Computed properties of Ba3LaTaAl3O12 (Amm2)

This crystal was modelled from Sr3LaTaAl3O12 (Amm2) by replacing Sr by Ba.

How was it computed?
The geometry is from PBEsol (VASP, 520 eV cutoff) under symmetry constraints. Values from the machine-learned potential MACE-MPA-0 follow a separate relaxation.

Computing times, on virtual CPUs of a shared server
Method | k-points | One run
PBEsol (VASP) | 8×4×4 | 3.5 min on 4 CPUs
r2SCAN (VASP) | 8×4×4 | 3 min on 12 CPUs
MACE-MPA-0 | n/a | under 1 s on 1 CPU
One run is the wall time to compute the 20-atom cell from scratch, at fixed geometry with those k-points, plus any analysis of its bands, orbitals and charges, which differs between methods.

The density of states is a broadened average over interpolated bands, and can be 20% or more from the value at the Fermi level itself. The orbitals' densities at the program's own Fermi level add up to more than the PBEsol density of states. Two such values in three are over 10% too low, and some by half. A review of the runs doubts the density of states, as the average over energy may be centred away from the program's own Fermi level. A review of the runs doubts the density of states, as the average over energy may be far from the value at the Fermi level itself, and can even change the other way.

Where are the atoms?
data_Ba3LaTaAl3O12
_symmetry_space_group_name_H-M 'Amm2'
_symmetry_Int_Tables_number 38
_cell_length_a 3.951
_cell_length_b 11.068
_cell_length_c 11.074
_cell_angle_alpha 90
_cell_angle_beta 90
_cell_angle_gamma 90
loop_
_atom_site_label
_atom_site_fract_x
_atom_site_fract_y
_atom_site_fract_z
O1 0 0.2386 0.2509
O2 0 0 0.0055
O3 0 0 0.4892
O4 0.5 0.3726 0.3749
O5 0.5 0.3738 0.1238
O6 0.5 0.1214 0.1304
O7 0.5 0.1177 0.3682
Al1 0.5 0.2476 0.2496
Al2 0.5 0 0.4992
Ba1 0 0 0.7398
Ba2 0 0.2573 0.0004
La1 0 0 0.2646
Ta1 0.5 0 0.9997

What does the calculation predict?
Formation energy (eV/atom): PBEsol gives −3.043, MACE-MPA-0 gives −3.069
Volume per atom (Å³): PBEsol gives 12.11, MACE-MPA-0 gives 12.57
Bulk modulus (GPa): MACE-MPA-0 gives 147
Density of states within 0.4 eV of E_F (states/eV per atom): PBEsol gives 0.27

It has no band gap in PBEsol, and the states at the Fermi level are mainly O p.

What is known of its stability?
At 0 K, MACE-MPA-0 finds no imaginary vibration in a supercell of 40 atoms.